Relaxed structures: MoZrSeTe3

Shear strain was applied to MoZrSeTe3 between [11-20] and [0001]. The strain is the decrease of the right angle between them, in hundredths of a radian. Indices refer to the conventional cell of the ordered crystal (P3m1). Only the atoms relaxed in the strained cells.

MoZrSeTe3 (P3m1), relaxed in r2SCAN+rVV10:
{"group": "P3m1", "cell": {"a": 3.678, "c": 27.684}, "sites": [["Mo", "1b", "1/3", "2/3", 0.6215], ["Mo", "1c", "2/3", "1/3", 0.3732], ["Se", "1b", "1/3", "2/3", 0.9398], ["Se", "1c", "2/3", "1/3", 0.1906], ["Te", "1b", "1/3", "2/3", 0.31], ["Te", "1b", "1/3", "2/3", 0.4361], ["Te", "1b", "1/3", "2/3", 0.8103], ["Te", "1c", "2/3", "1/3", 0.061], ["Te", "1c", "2/3", "1/3", 0.5587], ["Te", "1c", "2/3", "1/3", 0.6848], ["Zr", "1b", "1/3", "2/3", 0.1324], ["Zr", "1c", "2/3", "1/3", 0.8818]]}

MoZrSeTe3 (P3m1), +0.75% shear strain between [11-20] and [0001], relaxed in r2SCAN+rVV10:
12
Lattice="1.8389 0.007 3.1851 1.8389 0.007 -3.1851 0.1023 27.685 0" pbc="T T T"
Zr 1.874 3.673 -1.062
Te 1.913 8.59 -1.059
Te 1.901 12.082 -1.059
Mo 1.894 17.212 -1.063
Te 1.89 22.436 -1.064
Se 1.882 26.021 -1.063
Te 1.877 1.697 1.061
Se 1.871 5.286 1.062
Mo 1.907 10.341 1.065
Te 1.9 15.472 1.06
Te 1.888 18.966 1.06
Zr 1.885 24.417 1.06

MoZrSeTe3 (P3m1), +0.75% shear strain between [11-20] and [0001], relaxed in rVV10:
12
Lattice="1.8631 0.007 3.2269 1.8631 0.007 -3.2269 0.1036 27.6192 0" pbc="T T T"
Zr 1.89 3.651 -1.079
Te 1.931 8.519 -1.074
Te 1.919 12.075 -1.074
Mo 1.921 17.194 -1.075
Te 1.927 22.359 -1.075
Se 1.92 25.993 -1.074
Te 1.893 1.646 1.073
Se 1.889 5.286 1.073
Mo 1.925 10.304 1.077
Te 1.927 15.422 1.076
Te 1.914 18.978 1.076
Zr 1.923 24.371 1.077

MoZrSeTe3 (P3m1), +1.5% shear strain between [11-20] and [0001], relaxed in r2SCAN+rVV10:
12
Lattice="1.8389 0.014 3.1851 1.8389 0.014 -3.1851 0.2046 27.685 0" pbc="T T T"
Zr 1.886 3.68 -1.084
Te 1.963 8.596 -1.062
Te 1.939 12.087 -1.062
Mo 1.953 17.22 -1.054
Te 1.983 22.444 -1.046
Se 1.966 26.029 -1.047
Te 1.894 1.703 1.039
Se 1.879 5.293 1.039
Mo 1.951 10.347 1.062
Te 1.966 15.481 1.069
Te 1.941 18.973 1.07
Zr 1.974 24.425 1.077

MoZrSeTe3 (P3m1), +1.5% shear strain between [11-20] and [0001], relaxed in rVV10:
12
Lattice="1.8631 0.014 3.2269 1.8631 0.014 -3.2269 0.2073 27.6192 0" pbc="T T T"
Zr 1.914 3.659 -1.106
Te 1.989 8.526 -1.079
Te 1.964 12.081 -1.078
Mo 1.977 17.201 -1.064
Te 2.005 22.366 -1.054
Se 1.991 25.999 -1.055
Te 1.921 1.654 1.046
Se 1.909 5.294 1.046
Mo 1.977 10.31 1.073
Te 1.989 15.43 1.087
Te 1.965 18.985 1.088
Zr 1.998 24.377 1.097

MoZrSeTe3 (P3m1), +2.25% shear strain between [11-20] and [0001], relaxed in r2SCAN+rVV10:
12
Lattice="1.8389 0.021 3.1851 1.8389 0.021 -3.1851 0.3069 27.685 0" pbc="T T T"
Zr 1.917 3.688 -1.086
Te 2.027 8.605 -1.061
Te 1.991 12.096 -1.061
Mo 2.005 17.225 -1.057
Te 2.051 22.45 -1.043
Se 2.025 26.034 -1.043
Te 1.93 1.711 1.037
Se 1.907 5.3 1.038
Mo 2.009 10.356 1.063
Te 2.023 15.486 1.066
Te 1.986 18.979 1.066
Zr 2.037 24.431 1.081

MoZrSeTe3 (P3m1), +2.25% shear strain between [11-20] and [0001], relaxed in rVV10:
12
Lattice="1.8631 0.0209 3.2269 1.8631 0.0209 -3.2269 0.3109 27.6192 0" pbc="T T T"
Zr 2.11 3.676 -1.234
Te 2.075 8.538 -1.107
Te 2.035 12.093 -1.103
Mo 1.978 17.205 -1.016
Te 1.946 22.361 -0.95
Se 1.917 25.993 -0.949
Te 2.125 1.671 0.916
Se 2.097 5.311 0.923
Mo 2.055 10.322 1.046
Te 1.997 15.434 1.133
Te 1.958 18.989 1.137
Zr 1.928 24.372 1.205
